Relaxed structures: InSnBi

In InSnBi, a fraction x of the Bi atoms was replaced by Sb. Every composition used one cell of 12 atoms with 4 of these sites, and the atoms and the lattice relaxed.

InSnBi (F-43m), relaxed in r2SCAN (VASP):
{"group": "F-43m", "cell": {"a": 7.397}, "sites": [["Bi", "4b", 0, 0, 0.5], ["In", "4a", 0, 0, 0], ["Sn", "4d", 0.25, 0.25, 0.75]]}

InSnBi (F-43m), relaxed in PBEsol (VASP):
{"group": "F-43m", "cell": {"a": 7.315}, "sites": [["Bi", "4b", 0, 0, 0.5], ["In", "4a", 0, 0, 0], ["Sn", "4d", 0.25, 0.25, 0.75]]}

InSnBi (F-43m), relaxed in rMS-RPBEl (VASP):
{"group": "F-43m", "cell": {"a": 7.384}, "sites": [["Bi", "4b", 0, 0, 0.5], ["In", "4a", 0, 0, 0], ["Sn", "4d", 0.25, 0.25, 0.75]]}

In4Sn4Bi3Sb (P-43m), relaxed in PBEsol (VASP):
{"group": "P-43m", "cell": {"a": 7.288}, "sites": [["Bi", "3d", 0, 0, 0.5], ["In", "1a", 0, 0, 0], ["In", "3c", 0, 0.5, 0.5], ["Sb", "1b", 0.5, 0.5, 0.5], ["Sn", "4e", 0.255, 0.255, 0.745]]}

In4Sn4Bi3Sb (P-43m), relaxed in rMS-RPBEl (VASP):
{"group": "P-43m", "cell": {"a": 7.354}, "sites": [["Bi", "3d", 0, 0, 0.5], ["In", "1a", 0, 0, 0], ["In", "3c", 0, 0.5, 0.5], ["Sb", "1b", 0.5, 0.5, 0.5], ["Sn", "4e", 0.2529, 0.2529, 0.7471]]}

In2Sn2BiSb (P-4m2), relaxed in r2SCAN (VASP):
{"group": "P-4m2", "cell": {"a": 5.185, "c": 7.358}, "sites": [["Bi", "1b", 0.5, 0.5, 0], ["In", "1a", 0, 0, 0], ["In", "1c", 0.5, 0.5, 0.5], ["Sb", "1d", 0, 0, 0.5], ["Sn", "2g", 0, 0.5, 0.2613]]}

In2Sn2BiSb (P-4m2), relaxed in PBEsol (VASP):
{"group": "P-4m2", "cell": {"a": 5.132, "c": 7.263}, "sites": [["Bi", "1b", 0.5, 0.5, 0], ["In", "1a", 0, 0, 0], ["In", "1c", 0.5, 0.5, 0.5], ["Sb", "1d", 0, 0, 0.5], ["Sn", "2g", 0, 0.5, 0.2599]]}

In2Sn2BiSb (P-4m2), relaxed in rMS-RPBEl (VASP):
{"group": "P-4m2", "cell": {"a": 5.18, "c": 7.326}, "sites": [["Bi", "1b", 0.5, 0.5, 0], ["In", "1a", 0, 0, 0], ["In", "1c", 0.5, 0.5, 0.5], ["Sb", "1d", 0, 0, 0.5], ["Sn", "2g", 0, 0.5, 0.2605]]}

In4Sn4BiSb3 (P-43m), unstable to distortion according to a learned potential, relaxed in PBEsol (VASP):
{"group": "P-43m", "cell": {"a": 7.234}, "sites": [["Bi", "1a", 0, 0, 0], ["In", "1b", 0.5, 0.5, 0.5], ["In", "3d", 0, 0, 0.5], ["Sb", "3c", 0, 0.5, 0.5], ["Sn", "4e", 0.2551, 0.2551, 0.2551]]}

In4Sn4BiSb3 (P-43m), unstable to distortion according to a learned potential, relaxed in rMS-RPBEl (VASP):
{"group": "P-43m", "cell": {"a": 7.293}, "sites": [["Bi", "1a", 0, 0, 0], ["In", "1b", 0.5, 0.5, 0.5], ["In", "3d", 0, 0, 0.5], ["Sb", "3c", 0, 0.5, 0.5], ["Sn", "4e", 0.2535, 0.2535, 0.2535]]}

InSnSb (F-43m), relaxed in r2SCAN (VASP):
{"group": "F-43m", "cell": {"a": 7.29}, "sites": [["In", "4a", 0, 0, 0], ["Sb", "4b", 0, 0, 0.5], ["Sn", "4d", 0.25, 0.25, 0.75]]}

InSnSb (F-43m), relaxed in PBEsol (VASP):
{"group": "F-43m", "cell": {"a": 7.209}, "sites": [["In", "4a", 0, 0, 0], ["Sb", "4b", 0, 0, 0.5], ["Sn", "4d", 0.25, 0.25, 0.75]]}

InSnSb (F-43m), relaxed in rMS-RPBEl (VASP):
{"group": "F-43m", "cell": {"a": 7.27}, "sites": [["In", "4a", 0, 0, 0], ["Sb", "4b", 0, 0, 0.5], ["Sn", "4d", 0.25, 0.25, 0.75]]}
